Relaxed structures: Nb2VN3

Hydrostatic pressure was applied to Nb2VN3. The atoms and the lattice relaxed at each pressure.

Nb2VN3 (Immm), spin-polarized, unstable to distortion according to a learned potential, relaxed in PBEsol (VASP):
{"group": "Immm", "cell": {"a": 3.028, "b": 4.309, "c": 9.102}, "sites": [["N", "2a", 0, 0, 0], ["N", "4i", 0, 0, 0.3442], ["Nb", "4j", 0, 0.5, 0.3309], ["V", "2d", 0, 0.5, 0]]}

Nb2VN3 (Immm), spin-polarized, unstable to distortion according to a learned potential, relaxed in r2SCAN (VASP) (doubtful):
{"group": "Immm", "cell": {"a": 3.099, "b": 4.339, "c": 9.164}, "sites": [["N", "2a", 0, 0, 0], ["N", "4i", 0, 0, 0.3425], ["Nb", "4j", 0, 0.5, 0.3309], ["V", "2d", 0, 0.5, 0]]}

Nb2VN3 (Immm), spin-polarized, unstable to distortion according to a learned potential, relaxed in BLYP (SIESTA):
{"group": "Immm", "cell": {"a": 3.128, "b": 4.415, "c": 9.334}, "sites": [["N", "2a", 0, 0, 0], ["N", "4i", 0, 0, 0.3442], ["Nb", "4j", 0, 0.5, 0.3298], ["V", "2d", 0, 0.5, 0]]}

Nb2VN3 (Immm), at 1.5 GPa, spin-polarized, relaxed in PBEsol (VASP):
{"group": "Immm", "cell": {"a": 3.023, "b": 4.302, "c": 9.089}, "sites": [["N", "2a", 0, 0, 0], ["N", "4i", 0, 0, 0.3442], ["Nb", "4j", 0, 0.5, 0.3309], ["V", "2d", 0, 0.5, 0]]}

Nb2VN3 (Immm), at 1.5 GPa, spin-polarized, relaxed in BLYP (SIESTA) (doubtful):
{"group": "Immm", "cell": {"a": 3.121, "b": 4.408, "c": 9.317}, "sites": [["N", "2a", 0, 0, 0], ["N", "4i", 0, 0, 0.3444], ["Nb", "4j", 0, 0.5, 0.3297], ["V", "2d", 0, 0.5, 0]]}

Nb2VN3 (Immm), at 3 GPa, spin-polarized, relaxed in PBEsol (VASP):
{"group": "Immm", "cell": {"a": 3.019, "b": 4.296, "c": 9.075}, "sites": [["N", "2a", 0, 0, 0], ["N", "4i", 0, 0, 0.3442], ["Nb", "4j", 0, 0.5, 0.3309], ["V", "2d", 0, 0.5, 0]]}

Nb2VN3 (Immm), at 3 GPa, spin-polarized, relaxed in BLYP (SIESTA) (doubtful):
{"group": "Immm", "cell": {"a": 3.114, "b": 4.4, "c": 9.301}, "sites": [["N", "2a", 0, 0, 0], ["N", "4i", 0, 0, 0.3445], ["Nb", "4j", 0, 0.5, 0.3297], ["V", "2d", 0, 0.5, 0]]}

Nb2VN3 (Immm), at 4.5 GPa, spin-polarized, relaxed in PBEsol (VASP):
{"group": "Immm", "cell": {"a": 3.014, "b": 4.289, "c": 9.061}, "sites": [["N", "2a", 0, 0, 0], ["N", "4i", 0, 0, 0.3443], ["Nb", "4j", 0, 0.5, 0.3309], ["V", "2d", 0, 0.5, 0]]}

Nb2VN3 (Immm), at 4.5 GPa, spin-polarized, relaxed in r2SCAN (VASP) (doubtful):
{"group": "Immm", "cell": {"a": 3.085, "b": 4.319, "c": 9.113}, "sites": [["N", "2a", 0, 0, 0], ["N", "4i", 0, 0, 0.343], ["Nb", "4j", 0, 0.5, 0.3306], ["V", "2d", 0, 0.5, 0]]}

Nb2VN3 (Immm), at 4.5 GPa, spin-polarized, relaxed in BLYP (SIESTA) (doubtful):
{"group": "Immm", "cell": {"a": 3.108, "b": 4.391, "c": 9.286}, "sites": [["N", "2a", 0, 0, 0], ["N", "4i", 0, 0, 0.3446], ["Nb", "4j", 0, 0.5, 0.3296], ["V", "2d", 0, 0.5, 0]]}
